Relaxed structures: PtSeS

In PtSeS, every Pt atom was replaced by Ta or Re. Each began in the structure of PtSeS, and the atoms and the lattice relaxed within its symmetry.

PtSeS (P2/m), relaxed in r2SCAN+rVV10:
{"group": "P2/m", "cell": {"a": 6.261, "b": 3.617, "c": 11.147, "beta": 100.38}, "sites": [["Pt", "2m", 0.0719, 0, 0.2428], ["Pt", "2n", 0.428, 0.5, 0.7583], ["S", "2n", 0.1291, 0.5, 0.8634], ["S", "2n", 0.2759, 0.5, 0.3494], ["Se", "2m", 0.2236, 0, 0.6306], ["Se", "2m", 0.3655, 0, 0.1162]]}

TaSeS (P2/m), relaxed in r2SCAN+rVV10:
{"group": "P2/m", "cell": {"a": 5.917, "b": 3.425, "c": 12.603, "beta": 98.49}, "sites": [["S", "2n", 0.1363, 0.5, 0.871], ["S", "2n", 0.2716, 0.5, 0.3661], ["Se", "2m", 0.2241, 0, 0.6179], ["Se", "2m", 0.3577, 0, 0.1127], ["Ta", "2m", 0.0671, 0, 0.2477], ["Ta", "2n", 0.4327, 0.5, 0.753]]}

TaSeS (P2/m), relaxed in rVV10:
{"group": "P2/m", "cell": {"a": 5.986, "b": 3.466, "c": 12.63, "beta": 98.26}, "sites": [["S", "2n", 0.139, 0.5, 0.8724], ["S", "2n", 0.267, 0.5, 0.3674], ["Se", "2m", 0.2285, 0, 0.6152], ["Se", "2m", 0.3547, 0, 0.1102], ["Ta", "2m", 0.0633, 0, 0.2477], ["Ta", "2n", 0.4362, 0.5, 0.7529]]}

ReSeS (P2/m), unstable to distortion according to a learned potential, relaxed in rVV10:
{"group": "P2/m", "cell": {"a": 5.869, "b": 3.261, "c": 12.63, "beta": 95.1}, "sites": [["Re", "2m", 0.0049, 0, 0.2472], ["Re", "2n", 0.3885, 0.5, 0.7473], ["S", "2n", 0.1427, 0.5, 0.8836], ["S", "2n", 0.2514, 0.5, 0.3476], ["Se", "2m", 0.2421, 0, 0.6009], ["Se", "2m", 0.3618, 0, 0.1325]]}

TaSeS (P2/m), held on the lattice of PtSeS, relaxed in r2SCAN+rVV10:
{"group": "P2/m", "cell": {"a": 6.262, "b": 3.617, "c": 11.152, "beta": 100.43}, "sites": [["S", "2n", 0.1308, 0.5, 0.8776], ["S", "2n", 0.2842, 0.5, 0.3716], ["Se", "2m", 0.2166, 0, 0.6114], ["Se", "2m", 0.3597, 0, 0.1051], ["Ta", "2m", 0.0737, 0, 0.2484], ["Ta", "2n", 0.4256, 0.5, 0.7536]]}

TaSeS (P2/m), held on the lattice of PtSeS, relaxed in rVV10:
{"group": "P2/m", "cell": {"a": 6.394, "b": 3.694, "c": 10.999, "beta": 100.22}, "sites": [["S", "2n", 0.1309, 0.5, 0.8783], ["S", "2n", 0.2809, 0.5, 0.3723], ["Se", "2m", 0.2211, 0, 0.6085], ["Se", "2m", 0.3583, 0, 0.1035], ["Ta", "2m", 0.0703, 0, 0.2496], ["Ta", "2n", 0.4278, 0.5, 0.7532]]}
